Computed properties of BaMnSb (P4/nmm)

BaMnSb was built from BaMnP (P4/nmm) by replacing P by Sb.

The DFT code relaxed the cell in PBEsol, with the DFT code's soft PAW datasets, plane waves to 420 eV, Gaussian smearing of 0.1 eV. A copy was also relaxed with the hybrid HSE06, the machine-learned potential SevenNet-0 and r2SCAN.

Computing times, on virtual CPUs of a shared AMD EPYC server
Method | k-points | One run
PBEsol | 10×10×4 | 83 s on 1 CPU
r2SCAN | 10×10×4 | 74 s on 1 CPU
HSE06 | 8×8×3 | 60 s on 8 CPUs
HSEsol | 8×8×3 | 71 s on 8 CPUs
SevenNet-0 | n/a | under 1 s on 1 CPU
PBEsol+DMFT (w2dynamics) | 8×8×4 | not given
One run is the wall time to compute the 6-atom cell from scratch, at fixed geometry with those k-points, plus any analysis of its bands, orbitals and charges, which differs between methods. DMFT's k-points and times are for primitive cells, which can have fewer atoms, and one run covers its bands and all the iterations of its loop.

The cell's proportions changed by 67% as it relaxed. The formation energy's elemental references include antiferromagnetic fcc Mn. HSE06 tends to make a metal's bands too wide and its moments too large, so a GGA is often nearer to measurement. The density of states is a broadened average over interpolated bands, and can be 20% or more from the value at the Fermi level itself. Bulk BaMnSb was computed with parallel spins. At its relaxed geometry under PBEsol, the lower of two antiparallel starts ends about 40 meV per magnetic atom lower, so the moment, gap and stability given are not the ground state's.

The crystal is tetragonal (P4/nmm). Its primitive cell in POSCAR format:
BaMnSb
1.0
4.7087 0 0
0 4.7087 0
0 0 7.6211
Sb Mn Ba
2 2 2
Direct
0.5 0 0.8109
0 0.5 0.1891
0 0 0
0.5 0.5 0
0.5 0 0.322
0 0.5 0.678

At 0 K, PBEsol finds no imaginary vibration at the zone centre.

Formation energy (eV/atom): PBEsol gives −0.365, HSE06 gives −0.669, SevenNet-0 gives −0.440, r2SCAN gives −0.678
Spin moment per atom (μB): PBEsol gives 1.31, HSE06 gives 1.36, r2SCAN gives 1.36
Volume per atom (Å³): PBEsol gives 28.16, HSE06 gives 30.70, SevenNet-0 gives 30.54, r2SCAN gives 30.21
Bulk modulus (GPa): PBEsol gives 41, HSE06 gives 36, SevenNet-0 gives 34, r2SCAN gives 39
Density of states at E_F (states/eV per atom): PBEsol gives 0.73, HSE06 gives 0.41, r2SCAN gives 0.39
Shear modulus (GPa): PBEsol gives 18, HSE06 gives 19, SevenNet-0 gives 15, r2SCAN gives 20

It has no band gap in PBEsol, and the states at the Fermi level are mainly Mn d. It has none in HSE06 or HSEsol either. Dynamical mean-field theory (PBEsol+DMFT in w2dynamics; U = 6 eV and J = 0.76 eV on Mn d; a static U of 2 eV on Sb p) describes the paramagnet at 600 K. Such results depend on U and J, and some true Mott insulators stay metals. The paramagnet is a metal whose carriers scatter strongly off the large moments of Mn, so no mass enhancement is given. It has unscreened d moments of up to 3.6 μB.